Relaxed structures: ScZr2In3

In ScZr2In3, every Zr atom was replaced by Ti, Nb, Hf or Ta. Each began in the structure of ScZr2In3, and the atoms and the lattice relaxed within its symmetry.

ScTi2In3 (Cmmm), relaxed in PBEsol (VASP):
{"group": "Cmmm", "cell": {"a": 4.275, "b": 12.824, "c": 4.253}, "sites": [["In", "2c", 0, 0.5, 0.5], ["In", "4j", 0, 0.1685, 0.5], ["Sc", "2a", 0, 0, 0], ["Ti", "4i", 0, 0.3276, 0]]}

ScNb2In3 (Cmmm), relaxed in PBEsol (VASP):
{"group": "Cmmm", "cell": {"a": 4.243, "b": 12.582, "c": 4.406}, "sites": [["In", "2c", 0, 0.5, 0.5], ["In", "4j", 0, 0.1668, 0.5], ["Nb", "4i", 0, 0.325, 0], ["Sc", "2a", 0, 0, 0]]}

ScHf2In3 (Cmmm), relaxed in PBEsol (VASP):
{"group": "Cmmm", "cell": {"a": 4.393, "b": 13.152, "c": 4.356}, "sites": [["Hf", "4i", 0, 0.3311, 0], ["In", "2c", 0, 0.5, 0.5], ["In", "4j", 0, 0.1663, 0.5], ["Sc", "2a", 0, 0, 0]]}

ScTa2In3 (Cmmm), relaxed in PBEsol (VASP):
{"group": "Cmmm", "cell": {"a": 4.26, "b": 12.502, "c": 4.426}, "sites": [["In", "2c", 0, 0.5, 0.5], ["In", "4j", 0, 0.1663, 0.5], ["Sc", "2a", 0, 0, 0], ["Ta", "4i", 0, 0.3232, 0]]}

ScTi2In3 (Cmmm), held on the lattice of ScZr2In3, relaxed in r2SCAN (VASP):
{"group": "Cmmm", "cell": {"a": 4.463, "b": 13.424, "c": 4.41}, "sites": [["In", "2c", 0, 0.5, 0.5], ["In", "4j", 0, 0.1684, 0.5], ["Sc", "2a", 0, 0, 0], ["Ti", "4i", 0, 0.3249, 0]]}

ScTi2In3 (Cmmm), held on the lattice of ScZr2In3, relaxed in PBEsol (VASP):
{"group": "Cmmm", "cell": {"a": 4.417, "b": 13.298, "c": 4.354}, "sites": [["In", "2c", 0, 0.5, 0.5], ["In", "4j", 0, 0.1688, 0.5], ["Sc", "2a", 0, 0, 0], ["Ti", "4i", 0, 0.326, 0]]}
